Relaxed structures: Ti3Nb3Al2C4

The amount of Hg in Ti3Nb3Al2C4 was varied, by putting it in place of one Al atom (next to 6 Al and 6 Nb) in cells of 48 and 24 atoms. In each cell the atoms and the lattice relaxed.

Ti3Nb3Al2C4 (P3m1), relaxed in PBEsol (VASP):
{"group": "P3m1", "cell": {"a": 3.093, "c": 18.597}, "sites": [["Al", "1a", 0, 0, 0.2515], ["Al", "1a", 0, 0, 0.7481], ["C", "1b", "1/3", "2/3", 0.0747], ["C", "1b", "1/3", "2/3", 0.4285], ["C", "1c", "2/3", "1/3", 0.5641], ["C", "1c", "2/3", "1/3", 0.9316], ["Nb", "1a", 0, 0, 0.0021], ["Nb", "1b", "1/3", "2/3", 0.6278], ["Nb", "1b", "1/3", "2/3", 0.8686], ["Ti", "1a", 0, 0, 0.4982], ["Ti", "1c", "2/3", "1/3", 0.1325], ["Ti", "1c", "2/3", "1/3", 0.3724]]}

Ti3Nb3Al2C4 (P3m1), relaxed in LDA (GPAW):
{"group": "P3m1", "cell": {"a": 3.07, "c": 18.452}, "sites": [["Al", "1a", 0, 0, 0.2515], ["Al", "1a", 0, 0, 0.7481], ["C", "1b", "1/3", "2/3", 0.0747], ["C", "1b", "1/3", "2/3", 0.4284], ["C", "1c", "2/3", "1/3", 0.5643], ["C", "1c", "2/3", "1/3", 0.9316], ["Nb", "1a", 0, 0, 0.0022], ["Nb", "1b", "1/3", "2/3", 0.6279], ["Nb", "1b", "1/3", "2/3", 0.8685], ["Ti", "1a", 0, 0, 0.498], ["Ti", "1c", "2/3", "1/3", 0.1328], ["Ti", "1c", "2/3", "1/3", 0.372]]}

Ti3Nb3Al2C4 (P3m1), relaxed in r2SCAN (VASP):
{"group": "P3m1", "cell": {"a": 3.12, "c": 18.742}, "sites": [["Al", "1a", 0, 0, 0.2517], ["Al", "1a", 0, 0, 0.7479], ["C", "1b", "1/3", "2/3", 0.0758], ["C", "1b", "1/3", "2/3", 0.428], ["C", "1c", "2/3", "1/3", 0.5636], ["C", "1c", "2/3", "1/3", 0.9313], ["Nb", "1a", 0, 0, 0.0021], ["Nb", "1b", "1/3", "2/3", 0.6286], ["Nb", "1b", "1/3", "2/3", 0.8677], ["Ti", "1a", 0, 0, 0.4982], ["Ti", "1c", "2/3", "1/3", 0.1333], ["Ti", "1c", "2/3", "1/3", 0.3718]]}

Hg substituting for Al (next to 6 Al and 6 Nb) in Ti3Nb3Al2C4 (P3m1), 12.5% Hg, relaxed in PBEsol (VASP):
{"group": "P3m1", "cell": {"a": 6.197, "c": 18.673}, "sites": [["Al", "1a", 0, 0, 0.2516], ["Al", "3d", 0.0003, 0.5001, 0.2516], ["Al", "3d", 0.0023, 0.5012, 0.7481], ["C", "1b", "1/3", "2/3", 0.5625], ["C", "1b", "1/3", "2/3", 0.9331], ["C", "1c", "2/3", "1/3", 0.0759], ["C", "1c", "2/3", "1/3", 0.4275], ["C", "3d", 0.1666, 0.3332, 0.4276], ["C", "3d", 0.1667, 0.3334, 0.0757], ["C", "3d", 0.3338, 0.1669, 0.9331], ["C", "3d", 0.3338, 0.1669, 0.5626], ["Hg", "1a", 0, 0, 0.7477], ["Nb", "1a", 0, 0, 0.0033], ["Nb", "1c", "2/3", "1/3", 0.6259], ["Nb", "1c", "2/3", "1/3", 0.8702], ["Nb", "3d", 0.1672, 0.3345, 0.8714], ["Nb", "3d", 0.1673, 0.3346, 0.6247], ["Nb", "3d", 0.5003, 0.0006, 0.0035], ["Ti", "1a", 0, 0, 0.4968], ["Ti", "1b", "1/3", "2/3", 0.1331], ["Ti", "1b", "1/3", "2/3", 0.372], ["Ti", "3d", 0.3334, 0.1667, 0.1331], ["Ti", "3d", 0.3334, 0.1667, 0.372], ["Ti", "3d", 0.5004, 0.0007, 0.4967]]}

Hg substituting for Al (next to 6 Al and 6 Nb) in Ti3Nb3Al2C4 (P3m1), 25% Hg, relaxed in PBEsol (VASP):
24
Lattice="3.1074 0 0 -1.5537 2.6911 0 0 0 37.3912" pbc="T T T"
C 0 1.794 1.342
Ti 1.554 0.897 2.409
Al 0 0 4.623
Ti 1.554 0.897 6.88
C 0 1.794 7.909
Ti 0 0 9.192
C 1.554 0.897 10.436
Nb 0 1.794 11.565
Hg 0 0 13.98
Nb 0 1.794 16.413
C 1.554 0.897 17.521
Nb 0 0 18.846
C 0 1.794 20.203
Ti 1.554 0.897 21.252
Al 0 0 23.485
Ti 1.554 0.897 25.722
C 0 1.794 26.764
Ti 0 0 28.053
C 1.554 0.897 29.278
Nb 0 1.794 30.455
Al 0 0 32.684
Nb 0 1.794 34.914
C 1.554 0.897 36.08
Nb 0 0 37.386

Hg substituting for Al (next to 6 Al and 6 Nb) in Ti3Nb3Al2C4 (P3m1), 25% Hg, relaxed in LDA (GPAW):
24
Lattice="3.0846 0 0 -1.5423 2.6713 0 0 0 37.083" pbc="T T T"
Nb 0 0 0
C 0 1.781 1.334
Ti 1.542 0.89 2.398
Al 0 0 4.587
Ti 1.542 0.89 6.818
C 0 1.781 7.842
Ti 0 0 9.116
C 1.542 0.89 10.355
Nb 0 1.781 11.472
Hg 0 0 13.864
Nb 0 1.781 16.275
C 1.542 0.89 17.375
Nb 0 0 18.692
C 0 1.781 20.035
Ti 1.542 0.89 21.082
Al 0 0 23.287
Ti 1.542 0.89 25.501
C 0 1.781 26.537
Ti 0 0 27.817
C 1.542 0.89 29.038
Nb 0 1.781 30.203
Al 0 0 32.414
Nb 0 1.781 34.628
C 1.542 0.89 35.784

Hg substituting for Al (next to 6 Al and 6 Nb) in Ti3Nb3Al2C4 (P3m1), 25% Hg, relaxed in r2SCAN (VASP):
24
Lattice="3.1357 0 0 -1.5679 2.7156 0 0 0 37.7366" pbc="T T T"
C 0 1.81 1.369
Ti 1.568 0.905 2.441
Al 0 0 4.66
Ti 1.568 0.905 6.923
C 0 1.81 7.96
Ti 0 0 9.263
C 1.568 0.905 10.512
Nb 0 1.81 11.665
Hg 0 0 14.108
Nb 0 1.81 16.572
C 1.568 0.905 17.693
Nb 0 0 19.042
C 0 1.81 20.427
Ti 1.568 0.905 21.481
Al 0 0 23.715
Ti 1.568 0.905 25.947
C 0 1.81 27.002
Ti 0 0 28.309
C 1.568 0.905 29.539
Nb 0 1.81 30.748
Al 0 0 32.981
Nb 0 1.81 35.219
C 1.568 0.905 36.405
Nb 0 0 37.729
